HfAlSi (Fdd2)

HfAlSi was built from TaAlSi (Fdd2) by replacing Ta by Hf.

We optimised the atoms and lattice with plane-wave r2SCAN in our DFT code, keeping the symmetry. For comparison we relaxed it with the hybrid HSE06 (our DFT code).

Computing times, on virtual CPUs of a shared AMD EPYC server
Method | k-points | One run
r2SCAN (our DFT code) | 9×9×9 | 90 s on 1 CPU
r2SCAN+SOC (our DFT code) | 9×9×9 | 94 s on 2 CPUs
HSE06 (our DFT code) | 7×7×7 | 72 s on 4 CPUs
HSE12s+SOC (our DFT code) | 7×7×7 | 2.6 min on 16 CPUs
One run is the wall time to compute the 6-atom cell from scratch, at fixed geometry with those k-points, plus any analysis of its bands, orbitals and charges, which differs between methods.

The plasma energy is the unscreened one, from the bands' slopes on the Fermi surface, which was sampled on a fine grid of its own, and not on the k-mesh. It is not the plasmon's energy, which is shifted by transitions between bands. Among metals that have been measured, Drude fits to optical data mostly come within 10% of such values for simple and noble metals. They are up to about 40% lower for transition metals and their compounds, and lower still for strongly correlated ones. The mean over directions is a root mean square. Spin-orbit coupling can matter with Hf: in tests on metals with 5d elements, it lowered the plasma energy by 5% typically and 17% at most. The product ρλ of resistivity and mean free path follows from the Fermi surface alone, which was sampled on a fine grid of its own, and not on the k-mesh. It assumes one mean free path λ for all electrons, and gives neither ρ nor λ by itself. The smaller it is, the less resistivity a thin film's or wire's surfaces add. As a guide to real films it is rough: among metals that have been measured, fits to resistivity against thickness match it for some, and are larger for most, at times tenfold. The mean over directions is a harmonic one. Spin-orbit coupling can matter with Hf: in tests on W and Pt, it raised ρλ by 10 to 25%. HSE06 tends to make a metal's bands too wide and its moments too large, so a GGA is often nearer to measurement.

The crystal is orthorhombic (Fdd2). Its primitive cell in POSCAR format:
HfAlSi
1.0
0 4.6022 4.3415
2.5814 0 4.3415
2.5814 4.6022 0
Al Si Hf
2 2 2
Direct
0.3431 0.3431 0.6569
0.5931 0.5931 0.9069
0.6672 0.6672 0.3328
0.9172 0.9172 0.5828
0.9989 0.9989 0.0011
0.2489 0.2489 0.2511

Property | r2SCAN | HSE06
Formation energy (eV/atom) | −0.324 | −0.343
Volume per atom (Å³) | 17.19 | 17.32
Drude plasma energy (mean over directions), in eV | 5.35 | n/a
Resistivity times mean free path, ρλ (mean over directions), in 10⁻¹⁶ Ω m² | 10.3 | n/a

It has no band gap in r2SCAN. It has none in HSE06 or HSE12s+SOC either.

At 0 K, PBEsol in the program VASP finds no imaginary vibration at the zone centre.